Relaxed structures: PbBiAsO5

In PbBiAsO5, every O atom was replaced by S or Se. Each began in the structure of PbBiAsO5, and the atoms and the lattice relaxed within its symmetry.

PbBiAsO5 (P-1), relaxed in HISS:
{"group": "P-1", "cell": {"a": 6.121, "b": 7.103, "c": 7.129, "alpha": 104.13, "beta": 102.39, "gamma": 110.92}, "sites": [["As", "2i", 0.1883, 0.3752, 0.6631], ["Bi", "2i", 0.4009, 0.9591, 0.7434], ["O", "2i", 0.0142, 0.6132, 0.2137], ["O", "2i", 0.035, 0.2154, 0.4166], ["O", "2i", 0.2642, 0.934, 0.982], ["O", "2i", 0.3683, 0.6176, 0.667], ["O", "2i", 0.3702, 0.2851, 0.7867], ["Pb", "2i", 0.1445, 0.3309, 0.1236]]}

PbBiAsS5 (P-1), relaxed in PBEsol:
{"group": "P-1", "cell": {"a": 6.693, "b": 7.918, "c": 8.411, "alpha": 107.41, "beta": 103.23, "gamma": 105.62}, "sites": [["As", "2i", 0.2082, 0.6701, 0.3496], ["Bi", "2i", 0.3389, 0.7286, 0.9539], ["Pb", "2i", 0.2004, 0.1498, 0.3249], ["S", "2i", 0.0635, 0.2332, 0.6716], ["S", "2i", 0.135, 0.4004, 0.1305], ["S", "2i", 0.2444, 0.0245, 0.967], ["S", "2i", 0.3259, 0.613, 0.5853], ["S", "2i", 0.4801, 0.8719, 0.3117]]}

PbBiAsS5 (P-1), relaxed in r2SCAN:
{"group": "P-1", "cell": {"a": 6.891, "b": 8.173, "c": 8.509, "alpha": 106.68, "beta": 104.1, "gamma": 104.92}, "sites": [["As", "2i", 0.2047, 0.6644, 0.3518], ["Bi", "2i", 0.3347, 0.7354, 0.9455], ["Pb", "2i", 0.1934, 0.1234, 0.3157], ["S", "2i", 0.0565, 0.2396, 0.6626], ["S", "2i", 0.1185, 0.3957, 0.1469], ["S", "2i", 0.249, 0.0245, 0.9656], ["S", "2i", 0.3535, 0.636, 0.5934], ["S", "2i", 0.4572, 0.8512, 0.3022]]}

PbBiAsSe5 (P-1), relaxed in PBEsol:
{"group": "P-1", "cell": {"a": 6.832, "b": 8.237, "c": 8.802, "alpha": 108.16, "beta": 102.2, "gamma": 106.08}, "sites": [["As", "2i", 0.2061, 0.677, 0.351], ["Bi", "2i", 0.3294, 0.7258, 0.9558], ["Pb", "2i", 0.2167, 0.1682, 0.3245], ["Se", "2i", 0.0895, 0.2339, 0.6763], ["Se", "2i", 0.152, 0.4033, 0.123], ["Se", "2i", 0.2394, 0.0275, 0.9613], ["Se", "2i", 0.3052, 0.5961, 0.5835], ["Se", "2i", 0.4938, 0.8895, 0.3127]]}

PbBiAsSe5 (P-1), relaxed in r2SCAN:
{"group": "P-1", "cell": {"a": 7.141, "b": 8.544, "c": 8.876, "alpha": 106.71, "beta": 103.27, "gamma": 105.23}, "sites": [["As", "2i", 0.2037, 0.6682, 0.3526], ["Bi", "2i", 0.3223, 0.7358, 0.9426], ["Pb", "2i", 0.2032, 0.122, 0.3103], ["Se", "2i", 0.0682, 0.2366, 0.6646], ["Se", "2i", 0.1284, 0.395, 0.1427], ["Se", "2i", 0.2469, 0.0307, 0.9617], ["Se", "2i", 0.3516, 0.6303, 0.5968], ["Se", "2i", 0.4656, 0.8609, 0.3009]]}

PbBiAsSe5 (P-1), relaxed in HISS:
{"group": "P-1", "cell": {"a": 7.148, "b": 8.55, "c": 8.828, "alpha": 106.73, "beta": 103.43, "gamma": 105.07}, "sites": [["As", "2i", 0.2026, 0.6655, 0.3523], ["Bi", "2i", 0.3205, 0.7383, 0.9401], ["Pb", "2i", 0.1946, 0.1127, 0.3102], ["Se", "2i", 0.0677, 0.2402, 0.6626], ["Se", "2i", 0.1222, 0.3925, 0.1471], ["Se", "2i", 0.2483, 0.0303, 0.9627], ["Se", "2i", 0.3618, 0.6399, 0.5978], ["Se", "2i", 0.455, 0.8554, 0.2975]]}
